Relaxed structures: InN

One point defect at a time was put into InN: N vacancy; Cu interstitial. The perfect cell has 32 atoms. Its lattice was held, and the atoms relaxed.

InN (F-43m), relaxed in PBE (SIESTA):
{"group": "F-43m", "cell": {"a": 5.088}, "sites": [["In", "4a", 0, 0, 0], ["N", "4c", 0.25, 0.25, 0.25]]}

A neutral N vacancy in InN (F-43m), 32-atom cell, relaxed in PBEsol (VASP):
{"group": "I-43m", "cell": {"a": 9.978}, "sites": [["In", "8c", 0.1224, 0.1224, 0.8776], ["In", "24g", 0.125, 0.3747, 0.6253], ["N", "6b", 0, 0, 0.5], ["N", "24g", 0.0003, 0.2486, 0.7514]]}

A neutral N vacancy in InN (F-43m), 32-atom cell, relaxed in PBE (SIESTA):
{"group": "I-43m", "cell": {"a": 10.175}, "sites": [["In", "8c", 0.1224, 0.1224, 0.8776], ["In", "24g", 0.1251, 0.3748, 0.6252], ["N", "6b", 0, 0, 0.5], ["N", "24g", 0.0001, 0.2487, 0.7513]]}

A neutral Cu interstitial in InN (F-43m), 32-atom cell, relaxed in PBEsol (VASP):
{"group": "I-43m", "cell": {"a": 9.978}, "sites": [["Cu", "2a", 0, 0, 0], ["In", "8c", 0.2499, 0.2499, 0.2499], ["In", "12d", 0, 0.25, 0.5], ["In", "12e", 0, 0, 0.2619], ["N", "8c", 0.1242, 0.1242, 0.8758], ["N", "24g", 0.1227, 0.373, 0.627]]}

A neutral Cu interstitial in InN (F-43m), 32-atom cell, relaxed in PBE (SIESTA):
{"group": "I-43m", "cell": {"a": 10.175}, "sites": [["Cu", "2a", 0, 0, 0], ["In", "8c", 0.2498, 0.2498, 0.2498], ["In", "12d", 0, 0.25, 0.5], ["In", "12e", 0, 0, 0.2628], ["N", "8c", 0.1243, 0.1243, 0.8757], ["N", "24g", 0.1224, 0.373, 0.627]]}
